TiMn3P4O16 (Pm)

The starting structure is Materials Project mp-771949.

VASP relaxed the atoms and the lattice in PBE+U, with PBE PAW potentials (O, P, Ti_pv, Mn_pv), a 520 eV cutoff, Gaussian smearing of 0.05 eV, U = 3.9 eV on Mn d and 5×4×2 k-points along the computed cell's own vectors. r2SCAN was run once at that geometry, with no U, from the same starting spins. The spins are collinear and spin–orbit coupling is left out, so no moment has an orbital part. An atom's moment is the part within a sphere round it, so the atoms' moments needn't add up to the cell's. In a test, such moments on V to Ni lay typically 0.2 to 0.4 μB from measured ordered moments. In a test, a search of spin orders like the one below ended with antiparallel spins for three in four known antiferromagnets, and with parallel ones for seven in eight ferromagnets.

Computing times, on virtual CPUs of a shared Intel Xeon server
Method | k-points | Work | Runs | Total CPU time
PBE+U (VASP) | 5×4×2 | 1 cell of 24 atoms, relaxed | 4 | 1.7 h
r2SCAN (VASP) | 5×4×2 | 1 cell of 24 atoms, fixed geometry | 1 | 57 min
A total includes any relaxation, mostly from another method's geometry, and further runs for band edges, spin states, other properties or references, whose cells and meshes can differ.

The PBE+U formation energy is against the pure elements, each relaxed by the same method but with no U on Mn. It includes the fitted corrections of Wang et al. (2021) that the Materials Project uses: −0.687 eV for each O and −1.668 eV for each Mn. In a test on known compounds, such values lay typically 0.05 eV per atom from measured enthalpies, and over 0.18 in one case of ten. It doesn't show whether the crystal is stable against other compounds.

The crystal is monoclinic (Pm). Its 24-atom cell in POSCAR format:
TiMn3P4O16
1.0
4.9758 0 0.0116
0 6.0446 0
-0.0211 0 9.9727
O P Ti Mn
16 4 1 3
Direct
0.8667 0.5 0.554
0.7679 0.2993 0.3336
0.7679 0.7007 0.3336
0.7643 0 0.6047
0.7189 0 0.1319
0.7744 0.3058 0.8304
0.7744 0.6942 0.8304
0.6387 0.5 0.0518
0.3595 0 0.9569
0.2691 0.7995 0.1774
0.2691 0.2005 0.1774
0.3191 0.5 0.8557
0.2183 0.5 0.3777
0.2006 0.7955 0.6687
0.2006 0.2045 0.6687
0.1578 0 0.4455
0.9117 0.5 0.3987
0.6164 0.5 0.8996
0.4118 0 0.1062
0.0667 0 0.5937
0.042 0.5 0.7224
0.926 0 0.2919
0.5416 0 0.776
0.4166 0.5 0.2133

Spin moments in μB, in the same order of atoms:
PBE+U: −0.01 0.01 0.01 0.01 −0.04 0.01 0.01 −0.02 −0.02 0.00 0.00 0.00 −0.03 0.01 0.01 −0.02 0.01 0.01 0.02 0.01 0.05 3.93 4.60 3.96
r2SCAN: −0.01 0.03 0.03 0.02 −0.01 0.01 0.01 0.00 0.00 0.03 0.03 0.00 −0.01 0.02 0.02 0.00 0.01 0.01 0.02 0.01 0.07 3.81 4.48 3.87

Property | Method and value
Net spin moment of the 24-atom cell | PBE+U gives 13.00 μB, r2SCAN gives 13.00 μB
Formation energy | PBE+U gives −2.644 eV/atom
Volume | PBE+U gives 12.50 Å³ per atom

In PBE+U the state given has parallel spins, and a gap at the computed k-points. Its spins started with sizes of 0.6 μB on Ti and 5 μB on Mn. The crystal was first relaxed from a start with parallel spins, and two other patterns of signs were then tried at that geometry. The first state is the one given. The nearest other had antiparallel spins that don't cancel, with a net moment of 5.00 μB for this cell, and lay 2 meV per atom of Mn above it. So small a difference leaves the true order open. The relaxation kept the symmetry of the atoms and their starting spins. Any distortions of under 0.02 Å were then averaged out.